Crystal record: Cu2Ga2SeTe3 (Cm)

Cu2Ga2SeTe3 was modelled from Cu2Ga2SeTe3 (C2) by rearranging the Cu and Ga atoms into a pattern of space group Cm.

The geometry is from r2SCAN (VASP, 500 eV cutoff) under symmetry constraints. Single-point runs followed with the hybrid HSE06 (VASP). Values from PBEsol (GPAW) follow a separate relaxation.

Computing times, on virtual CPUs of a shared Intel Xeon server
Method | k-points | One run
r2SCAN (VASP) | 5×5×4 | not given
r2SCAN (GPAW) | 5×5×4 | 14 min on 8 CPUs
PBEsol (GPAW) | 5×5×4 | 4.8 min on 8 CPUs
r2SCANh (VASP) | 3×3×2 | not given
HSE06 (VASP) | 3×3×2 | not given
One run is the wall time to compute the 16-atom cell from scratch, at fixed geometry with those k-points, plus any analysis of its bands, orbitals and charges, which differs between methods.

Spin-orbit coupling is left out of the properties listed below, though the crystal holds Te.

The crystal is monoclinic, Cm (No. 8), with a = 11.800 Å, b = 8.417 Å, c = 8.380 Å, β = 90.3°. Its sites are Cu 2a (0.7495, 0, 0.624), 2a (0.2524, 0, 0.130), 4b (0.0205, 0.238, 0.365); Ga 4b (0.0001, 0.261, 0.863), 2a (0.7529, 0, 0.115), 2a (0.2529, 0, 0.590); Se 2a (0.6306, 0, 0.862), 2a (0.1320, 0, 0.361); Te 2a (0.6286, 0, 0.369), 2a (0.1347, 0, 0.868), 4b (0.3824, 0.244, 0.125), 4b (0.3807, 0.258, 0.601). Ga has 1 Se at 2.39 to 2.56 and 3 Te at 2.59 to 2.72 Å; Cu has 1 Se at 2.40 to 2.44 and 3 Te at 2.55 to 2.60 Å.

Method | Band gap (eV) | Formation energy (eV/atom) | Volume per atom (Å³)
r2SCAN | 0.04 | −0.367 | 26.01
HSE06 | 0.57 | n/a | n/a
PBEsol | 0.00 | −0.270 | 25.56

The r2SCAN gap is so narrow that the bands may be crossed or inverted.

At 0 K, the machine-learned potential PET-MAD-S 1.6 finds no imaginary vibration at the zone centre. In r2SCAN another ordering, of space group P1, lies 29 meV/atom lower.